Computed properties of PtPd3Te8 (C2/m)

The starting structure is a calculated one from the Alexandria database (agm006022330).

How was it computed?
r2SCAN+D3(BJ): meta-GGA DFT (VASP), gave the structure
HSE06+D3(BJ): hybrid DFT (VASP), at the r2SCAN+D3(BJ) geometry
rev-vdW-DF2: plane-wave DFT (Quantum ESPRESSO), relaxed for itself

Computing times, on virtual CPUs of a shared Intel Xeon server
Method | k-points | One run
r2SCAN+D3(BJ) (VASP) | 6×6×5 | not given
r2SCAN+D3(BJ) (GPAW) | 6×6×5 | 14 min on 8 CPUs
rev-vdW-DF2 (Quantum ESPRESSO) | 6×6×5 | not given
LAK (VASP) | 6×6×5 | not given
OFR2 (VASP) | 6×6×5 | not given
HSE06+D3(BJ) (VASP) | 6×6×6 | not given
One run is the wall time to compute the 12-atom cell from scratch, at fixed geometry with those k-points, plus any analysis of its bands, orbitals and charges, which differs between methods. HSE06+D3(BJ) (VASP) takes its exact exchange from every second k-point along each axis.

HSE06+D3(BJ) tends to make a metal's bands too wide and its moments too large, so a GGA is often nearer to measurement. The density of states is a broadened average over interpolated bands, and can be 20% or more from the value at the Fermi level itself.

Where are the atoms?
The crystal is monoclinic, C2/m (No. 12), with a = 10.336 Å, b = 8.088 Å, c = 8.676 Å, β = 126.1°. Its sites are Pd 2a (0, 0, 0), 4f (1/4, 1/4, 1/2); Te 4i (0.0339, 0, 0.335), 4i (0.5373, 0, 0.334), 8j (0.2149, 0.251, 0.162); Pt 2b (0, 1/2, 0).

What does the calculation predict?
Formation energy (eV/atom): r2SCAN+D3(BJ) gives −0.376, rev-vdW-DF2 gives −0.309
Volume per atom (Å³): r2SCAN+D3(BJ) gives 24.41, rev-vdW-DF2 gives 24.93
Density of states within 0.4 eV of E_F (states/eV per atom): r2SCAN+D3(BJ) gives 0.44, HSE06+D3(BJ) gives 0.37, rev-vdW-DF2 gives 0.49

It has no band gap in r2SCAN+D3(BJ), and the states at the Fermi level are mainly Te p and Pd d. It has none in HSE06+D3(BJ) either.